Cu4Zn2Sn2SeS7 (Pm)

Cu4Zn2Sn2SeS7 was modelled from Cu2ZnSnS4 (Pmn21) by replacing 12.5% of the S by Se in an ordered pattern.

We optimised the atoms and lattice with plane-wave r2SCAN in our DFT code, keeping the symmetry. We then ran the hybrid HSE06 (VASP) on the result. For comparison we relaxed it with PBEsol (our DFT code).

Computing times, on virtual CPUs of a shared AMD EPYC server
Method | k-points | One run
r2SCAN (our DFT code) | 3×4×4 | 1.9 min on 1 CPU
PBEsol (our DFT code) | 3×4×4 | 58 s on 1 CPU
HSE06 (VASP) | 2×2×2 | not given
r2SCAN0 (our DFT code) | 2×3×3 | 2.3 min on 2 CPUs
One run is the wall time to compute the 16-atom cell from scratch, at fixed geometry with those k-points, plus any analysis of its bands, orbitals and charges, which differs between methods. Semilocal runs correct the energies, forces and stresses of r2SCAN0 (our DFT code) for a coarse k-mesh, and a single run's time leaves them out.

The formation energy's elemental references include the S8 molecule.

The crystal is monoclinic (Pm). Its primitive cell in POSCAR format:
Cu4Zn2Sn2SeS7
1.0
7.6462 0 0
0 6.6638 -0.0004
0 -0.0004 6.3465
Se S Cu Zn Sn
1 7 4 2 2
Direct
0 0.6873 0.1331
0.5 0.3181 0.6311
0 0.3239 0.6173
0.5 0.6673 0.1162
0.2458 0.8451 0.635
0.2594 0.1554 0.1367
0.7542 0.8451 0.635
0.7406 0.1554 0.1367
0.2654 0.8401 0.992
0.2501 0.1677 0.4983
0.7346 0.8401 0.992
0.7499 0.1677 0.4983
0 0.6621 0.5193
0.5 0.3341 0.0014
0 0.3279 0.0029
0.5 0.6624 0.5015

Property | Method and value
Band gap (eV) | r2SCAN gives 0.33, HSE06 gives 1.17, PBEsol gives 0.00
Formation energy (eV/atom) | r2SCAN gives −0.567, PBEsol gives −0.469
Volume per atom (Å³) | r2SCAN gives 20.21, PBEsol gives 19.78
Bulk modulus (GPa) | PBEsol gives 77

In r2SCAN the gap is direct; the valence edge is mainly Cu d and S p; the conduction edge is mainly Sn s, S p and S s. r2SCAN0 typically makes a semiconductor's gap 0.7 eV too wide. The hybrid r2SCAN0 in our DFT code disagrees on the band gap, giving 2.22 eV.

At 0 K, r2SCAN finds no imaginary vibration at the zone centre.